Relaxed structures: TaPd3

In TaPd3, one Pd atom in 27 (site 2 of 2) was replaced by Cd or Sn. All runs used one cell of 36 atoms, in which the atoms and the lattice relaxed.

Cd substituting for Pd (site 2 of 2) in TaPd3 (I4/mmm), 1 in 27, relaxed in r2SCAN:
{"group": "I-4m2", "cell": {"a": 11.674, "c": 8.086}, "sites": [["Cd", "2a", 0, 0, 0], ["Pd", "2b", 0, 0, 0.5], ["Pd", "2d", 0, 0.5, 0.75], ["Pd", "8g", 0.1661, 0.1661, 0], ["Pd", "8g", 0.1676, 0.1676, 0.5], ["Pd", "8h", 0.1669, 0.3331, 0.25], ["Pd", "8i", 0, 0.1642, 0.7482], ["Pd", "8i", 0, 0.3328, 0.9994], ["Pd", "8i", 0, 0.334, 0.5012], ["Ta", "2c", 0, 0.5, 0.25], ["Ta", "8h", 0.1662, 0.3338, 0.75], ["Ta", "8i", 0, 0.1737, 0.2608]]}

Cd substituting for Pd (site 2 of 2) in TaPd3 (I4/mmm), 1 in 27, relaxed in PBEsol:
{"group": "I-4m2", "cell": {"a": 11.616, "c": 8.031}, "sites": [["Cd", "2d", 0, 0.5, 0.75], ["Pd", "2b", 0, 0, 0.5], ["Pd", "2c", 0, 0.5, 0.25], ["Pd", "8g", 0.1668, 0.1668, 0], ["Pd", "8h", 0.1662, 0.3338, 0.75], ["Pd", "8h", 0.1675, 0.3325, 0.25], ["Pd", "8i", 0, 0.166, 0.2511], ["Pd", "8i", 0, 0.1672, 0.7495], ["Pd", "8i", 0, 0.3355, 0.4981], ["Ta", "2a", 0, 0, 0], ["Ta", "8g", 0.1663, 0.1663, 0.5], ["Ta", "8i", 0, 0.3267, 0.0102]]}

Cd substituting for Pd (site 2 of 2) in TaPd3 (I4/mmm), 1 in 27, relaxed in HSE12s:
{"group": "I-4m2", "cell": {"a": 11.632, "c": 8.072}, "sites": [["Cd", "2d", 0, 0.5, 0.75], ["Pd", "2b", 0, 0, 0.5], ["Pd", "2c", 0, 0.5, 0.25], ["Pd", "8g", 0.167, 0.167, 0], ["Pd", "8h", 0.1659, 0.3341, 0.75], ["Pd", "8h", 0.1677, 0.3323, 0.25], ["Pd", "8i", 0, 0.1659, 0.2514], ["Pd", "8i", 0, 0.1672, 0.7494], ["Pd", "8i", 0, 0.3361, 0.4983], ["Ta", "2a", 0, 0, 0], ["Ta", "8g", 0.1661, 0.1661, 0.5], ["Ta", "8i", 0, 0.3256, 0.0121]]}

Cd substituting for Pd (site 2 of 2) in TaPd3 (I4/mmm), 1 in 27, relaxed in HSE06:
{"group": "I-4m2", "cell": {"a": 11.651, "c": 8.081}, "sites": [["Cd", "2a", 0, 0, 0], ["Pd", "2b", 0, 0, 0.5], ["Pd", "2d", 0, 0.5, 0.75], ["Pd", "8g", 0.166, 0.166, 0], ["Pd", "8g", 0.1677, 0.1677, 0.5], ["Pd", "8h", 0.167, 0.333, 0.25], ["Pd", "8i", 0, 0.164, 0.7482], ["Pd", "8i", 0, 0.3328, 0.9994], ["Pd", "8i", 0, 0.334, 0.5012], ["Ta", "2c", 0, 0.5, 0.25], ["Ta", "8h", 0.1661, 0.3339, 0.75], ["Ta", "8i", 0, 0.1742, 0.2617]]}

Sn substituting for Pd (site 2 of 2) in TaPd3 (I4/mmm), 1 in 27, relaxed in r2SCAN:
{"group": "I-4m2", "cell": {"a": 11.676, "c": 8.118}, "sites": [["Pd", "2b", 0, 0, 0.5], ["Pd", "2c", 0, 0.5, 0.25], ["Pd", "8g", 0.1674, 0.1674, 0], ["Pd", "8h", 0.1657, 0.3343, 0.75], ["Pd", "8h", 0.1678, 0.3322, 0.25], ["Pd", "8i", 0, 0.1662, 0.7499], ["Pd", "8i", 0, 0.1662, 0.252], ["Pd", "8i", 0, 0.3363, 0.4998], ["Sn", "2d", 0, 0.5, 0.75], ["Ta", "2a", 0, 0, 0], ["Ta", "8g", 0.166, 0.166, 0.5], ["Ta", "8i", 0, 0.3234, 0.0143]]}

Sn substituting for Pd (site 2 of 2) in TaPd3 (I4/mmm), 1 in 27, relaxed in PBEsol:
{"group": "I-4m2", "cell": {"a": 11.618, "c": 8.062}, "sites": [["Pd", "2b", 0, 0, 0.5], ["Pd", "2d", 0, 0.5, 0.75], ["Pd", "8g", 0.1658, 0.1658, 0], ["Pd", "8g", 0.1678, 0.1678, 0.5], ["Pd", "8h", 0.1673, 0.3327, 0.25], ["Pd", "8i", 0, 0.164, 0.7494], ["Pd", "8i", 0, 0.3337, 0.9999], ["Pd", "8i", 0, 0.3339, 0.5018], ["Sn", "2a", 0, 0, 0], ["Ta", "2c", 0, 0.5, 0.25], ["Ta", "8h", 0.166, 0.334, 0.75], ["Ta", "8i", 0, 0.1762, 0.2638]]}

Sn substituting for Pd (site 2 of 2) in TaPd3 (I4/mmm), 1 in 27, relaxed in HSE12s:
{"group": "I-4m2", "cell": {"a": 11.628, "c": 8.107}, "sites": [["Pd", "2b", 0, 0, 0.5], ["Pd", "2d", 0, 0.5, 0.75], ["Pd", "8g", 0.1652, 0.1652, 0], ["Pd", "8g", 0.1681, 0.1681, 0.5], ["Pd", "8h", 0.1676, 0.3324, 0.25], ["Pd", "8i", 0, 0.1627, 0.7502], ["Pd", "8i", 0, 0.3338, 0.5024], ["Pd", "8i", 0, 0.3339, 0.9998], ["Sn", "2a", 0, 0, 0], ["Ta", "2c", 0, 0.5, 0.25], ["Ta", "8h", 0.1657, 0.3343, 0.75], ["Ta", "8i", 0, 0.1774, 0.2661]]}

Sn substituting for Pd (site 2 of 2) in TaPd3 (I4/mmm), 1 in 27, relaxed in HSE06:
{"group": "I-4m2", "cell": {"a": 11.646, "c": 8.12}, "sites": [["Pd", "2b", 0, 0, 0.5], ["Pd", "2d", 0, 0.5, 0.75], ["Pd", "8g", 0.1652, 0.1652, 0], ["Pd", "8g", 0.1681, 0.1681, 0.5], ["Pd", "8h", 0.1676, 0.3324, 0.25], ["Pd", "8i", 0, 0.1629, 0.7499], ["Pd", "8i", 0, 0.3338, 0.5022], ["Pd", "8i", 0, 0.3339, 0.9998], ["Sn", "2a", 0, 0, 0], ["Ta", "2c", 0, 0.5, 0.25], ["Ta", "8h", 0.1658, 0.3342, 0.75], ["Ta", "8i", 0, 0.1772, 0.2659]]}
